Relaxed structures: MgO

In MgO, one O atom in 24 (site 4 of 6) was replaced by H, N or Cl. All runs used one cell of 48 atoms, in which the atoms and the lattice relaxed.

H substituting for O (site 4 of 6) in MgO (P3m1), 1 in 24, relaxed in r2SCAN:
{"group": "P3m1", "cell": {"a": 6.561, "c": 15.463}, "sites": [["H", "1a", 0, 0, 0.0442], ["Mg", "1a", 0, 0, 0.1833], ["Mg", "1a", 0, 0, 0.4948], ["Mg", "1b", "1/3", "2/3", 0.3333], ["Mg", "1b", "1/3", "2/3", 0.6643], ["Mg", "1b", "1/3", "2/3", 0.9992], ["Mg", "1c", "2/3", "1/3", 0.829], ["Mg", "3d", 0.0007, 0.5003, 0.497], ["Mg", "3d", 0.0016, 0.5008, 0.169], ["Mg", "3d", 0.167, 0.334, 0.8301], ["Mg", "3d", 0.3324, 0.1662, 0.6631], ["Mg", "3d", 0.3371, 0.1686, 0.3339], ["Mg", "3d", 0.3505, 0.1752, 0.9988], ["O", "1a", 0, 0, 0.364], ["O", "1b", "1/3", "2/3", 0.2048], ["O", "1b", "1/3", "2/3", 0.5347], ["O", "1b", "1/3", "2/3", 0.8712], ["O", "1c", "2/3", "1/3", 0.7019], ["O", "3d", 0.0004, 0.5002, 0.3683], ["O", "3d", 0.0011, 0.5006, 0.0404], ["O", "3d", 0.1664, 0.3328, 0.7027], ["O", "3d", 0.3323, 0.1661, 0.5332], ["O", "3d", 0.3323, 0.1662, 0.8727], ["O", "3d", 0.3348, 0.1674, 0.2039]]}

H substituting for O (site 4 of 6) in MgO (P3m1), 1 in 24, relaxed in PBEsol:
{"group": "P3m1", "cell": {"a": 6.581, "c": 15.47}, "sites": [["H", "1a", 0, 0, 0.044], ["Mg", "1a", 0, 0, 0.1843], ["Mg", "1a", 0, 0, 0.4946], ["Mg", "1b", "1/3", "2/3", 0.3335], ["Mg", "1b", "1/3", "2/3", 0.6644], ["Mg", "1b", "1/3", "2/3", 0.9994], ["Mg", "1c", "2/3", "1/3", 0.8292], ["Mg", "3d", 0.0007, 0.5004, 0.497], ["Mg", "3d", 0.0018, 0.5009, 0.1693], ["Mg", "3d", 0.167, 0.3339, 0.8302], ["Mg", "3d", 0.3324, 0.1662, 0.6631], ["Mg", "3d", 0.3374, 0.1687, 0.334], ["Mg", "3d", 0.3506, 0.1753, 0.9991], ["O", "1a", 0, 0, 0.3633], ["O", "1b", "1/3", "2/3", 0.2047], ["O", "1b", "1/3", "2/3", 0.5345], ["O", "1b", "1/3", "2/3", 0.8711], ["O", "1c", "2/3", "1/3", 0.7018], ["O", "3d", 0.0004, 0.5002, 0.3681], ["O", "3d", 0.0015, 0.5007, 0.0405], ["O", "3d", 0.1664, 0.3327, 0.7026], ["O", "3d", 0.3322, 0.1661, 0.5329], ["O", "3d", 0.3322, 0.1661, 0.8728], ["O", "3d", 0.335, 0.1675, 0.2036]]}

N substituting for O (site 4 of 6) in MgO (P3m1), 1 in 24, spin-polarized, relaxed in r2SCAN:
{"group": "P3m1", "cell": {"a": 6.545, "c": 15.428}, "sites": [["Mg", "1a", 0, 0, 0.1688], ["Mg", "1a", 0, 0, 0.4974], ["Mg", "1b", "1/3", "2/3", 0.0011], ["Mg", "1b", "1/3", "2/3", 0.3322], ["Mg", "1b", "1/3", "2/3", 0.6662], ["Mg", "1c", "2/3", "1/3", 0.8299], ["Mg", "3d", 0.0002, 0.5001, 0.4979], ["Mg", "3d", 0.0004, 0.5002, 0.1663], ["Mg", "3d", 0.1668, 0.3336, 0.8325], ["Mg", "3d", 0.3326, 0.1663, 0.6658], ["Mg", "3d", 0.3338, 0.1669, 0.3326], ["Mg", "3d", 0.3442, 0.1721, 0.9994], ["N", "1a", 0, 0, 0.0324], ["O", "1a", 0, 0, 0.3693], ["O", "1b", "1/3", "2/3", 0.2042], ["O", "1b", "1/3", "2/3", 0.5366], ["O", "1b", "1/3", "2/3", 0.8712], ["O", "1c", "2/3", "1/3", 0.7025], ["O", "3d", 0.0001, 0.5001, 0.3698], ["O", "3d", 0.1667, 0.3334, 0.704], ["O", "3d", 0.3329, 0.1665, 0.5362], ["O", "3d", 0.3331, 0.1666, 0.2044], ["O", "3d", 0.3352, 0.1676, 0.8697], ["O", "3d", 0.5002, 0.0005, 0.0389]]}

N substituting for O (site 4 of 6) in MgO (P3m1), 1 in 24, spin-polarized, relaxed in PBEsol:
{"group": "P3m1", "cell": {"a": 6.54, "c": 15.56}, "sites": [["Mg", "1a", 0, 0, 0.1709], ["Mg", "1a", 0, 0, 0.497], ["Mg", "1b", "1/3", "2/3", 0.0002], ["Mg", "1b", "1/3", "2/3", 0.3316], ["Mg", "1b", "1/3", "2/3", 0.6657], ["Mg", "1c", "2/3", "1/3", 0.8286], ["Mg", "3d", 0.0005, 0.5003, 0.4979], ["Mg", "3d", 0.1668, 0.3336, 0.8314], ["Mg", "3d", 0.3325, 0.1662, 0.665], ["Mg", "3d", 0.3347, 0.1673, 0.3331], ["Mg", "3d", 0.3406, 0.1703, 0.9974], ["Mg", "3d", 0.5003, 0.0006, 0.1662], ["N", "1a", 0, 0, 0.0388], ["O", "1a", 0, 0, 0.3697], ["O", "1b", "1/3", "2/3", 0.2039], ["O", "1b", "1/3", "2/3", 0.5374], ["O", "1b", "1/3", "2/3", 0.8713], ["O", "1c", "2/3", "1/3", 0.7021], ["O", "3d", 0.0009, 0.5005, 0.3708], ["O", "3d", 0.1667, 0.3334, 0.704], ["O", "3d", 0.3328, 0.1664, 0.5365], ["O", "3d", 0.3359, 0.1679, 0.2061], ["O", "3d", 0.3359, 0.1679, 0.869], ["O", "3d", 0.5003, 0.0006, 0.0383]]}

Cl substituting for O (site 4 of 6) in MgO (P3m1), 1 in 24, relaxed in r2SCAN:
{"group": "P3m1", "cell": {"a": 6.598, "c": 15.618}, "sites": [["Cl", "1a", 0, 0, 0.0511], ["Mg", "1a", 0, 0, 0.2098], ["Mg", "1a", 0, 0, 0.4931], ["Mg", "1b", "1/3", "2/3", 0.3332], ["Mg", "1b", "1/3", "2/3", 0.6644], ["Mg", "1b", "1/3", "2/3", 0.9994], ["Mg", "1c", "2/3", "1/3", 0.8219], ["Mg", "3d", 0.0028, 0.5014, 0.4992], ["Mg", "3d", 0.1675, 0.335, 0.8274], ["Mg", "3d", 0.3304, 0.1652, 0.6616], ["Mg", "3d", 0.3461, 0.1731, 0.3384], ["Mg", "3d", 0.3755, 0.1877, 0.9898], ["Mg", "3d", 0.5007, 0.0014, 0.1687], ["O", "1a", 0, 0, 0.3603], ["O", "1b", "1/3", "2/3", 0.2052], ["O", "1b", "1/3", "2/3", 0.5371], ["O", "1b", "1/3", "2/3", 0.87], ["O", "1c", "2/3", "1/3", 0.6964], ["O", "3d", 0.0035, 0.5018, 0.373], ["O", "3d", 0.1666, 0.3332, 0.7007], ["O", "3d", 0.33, 0.165, 0.5325], ["O", "3d", 0.3354, 0.1677, 0.8656], ["O", "3d", 0.3417, 0.1709, 0.2115], ["O", "3d", 0.5002, 0.0004, 0.0391]]}

Cl substituting for O (site 4 of 6) in MgO (P3m1), 1 in 24, relaxed in PBEsol:
{"group": "P3m1", "cell": {"a": 6.614, "c": 15.64}, "sites": [["Cl", "1a", 0, 0, 0.052], ["Mg", "1a", 0, 0, 0.2104], ["Mg", "1a", 0, 0, 0.4928], ["Mg", "1b", "1/3", "2/3", 0.333], ["Mg", "1b", "1/3", "2/3", 0.6646], ["Mg", "1b", "1/3", "2/3", 0.9994], ["Mg", "1c", "2/3", "1/3", 0.8215], ["Mg", "3d", 0.003, 0.5015, 0.4993], ["Mg", "3d", 0.1676, 0.3352, 0.8275], ["Mg", "3d", 0.3302, 0.1651, 0.6615], ["Mg", "3d", 0.3465, 0.1733, 0.3385], ["Mg", "3d", 0.3744, 0.1872, 0.99], ["Mg", "3d", 0.5008, 0.0016, 0.1687], ["O", "1a", 0, 0, 0.3599], ["O", "1b", "1/3", "2/3", 0.2047], ["O", "1b", "1/3", "2/3", 0.5372], ["O", "1b", "1/3", "2/3", 0.87], ["O", "1c", "2/3", "1/3", 0.696], ["O", "3d", 0.0039, 0.5019, 0.373], ["O", "3d", 0.1665, 0.333, 0.7008], ["O", "3d", 0.3299, 0.1649, 0.5322], ["O", "3d", 0.3358, 0.1679, 0.8657], ["O", "3d", 0.3418, 0.1709, 0.2113], ["O", "3d", 0.5003, 0.0007, 0.039]]}
